Relaxed structures: U2Rh2In

Films of U2Rh2In with (100) faces were cut to different thicknesses. Each has the bulk's composition, and bare surfaces. The in-plane lattice was held at the bulk's, and all atoms relaxed.

The (100) surface of U2Rh2In (P4/mbm), 3.8 Å film, spin-polarized, relaxed in PBEsol:
5
Lattice="7.54 0 0 0 3.4779 0 0 0 15.4623" pbc="T T F"
U 6.459 0 6.748
Rh 1.241 1.739 6.789
In 3.77 1.739 7.731
U 1.081 0 8.714
Rh 6.299 1.739 8.673

The (100) surface of U2Rh2In (P4/mbm), 7.5 Å film, spin-polarized, relaxed in PBEsol:
10
Lattice="7.54 0 0 0 3.4779 0 0 0 19.2323" pbc="T T F"
U 6.444 0 6.623
Rh 0.975 1.739 6.863
In 3.761 1.739 7.606
Rh 6.428 1.739 8.849
U 1.242 0 8.962
U 5.012 0 10.271
Rh 2.658 1.739 10.383
In 7.531 1.739 11.626
Rh 4.745 1.739 12.369
U 2.674 0 12.609

The (100) surface of U2Rh2In (P4/mbm), 11.3 Å film, spin-polarized, relaxed in PBEsol:
15
Lattice="7.54 0 0 0 3.4779 0 0 0 23.0024" pbc="T T F"
U 6.46 0 6.625
Rh 1 1.739 6.878
In 3.772 1.739 7.606
Rh 6.42 1.739 8.81
U 1.277 0 8.966
U 4.985 0 10.281
Rh 2.722 1.739 10.425
In 0 1.739 11.501
Rh 4.818 1.739 12.578
U 2.555 0 12.721
U 6.263 0 14.037
Rh 1.12 1.739 14.192
In 3.768 1.739 15.397
Rh 6.54 1.739 16.124
U 1.08 0 16.377
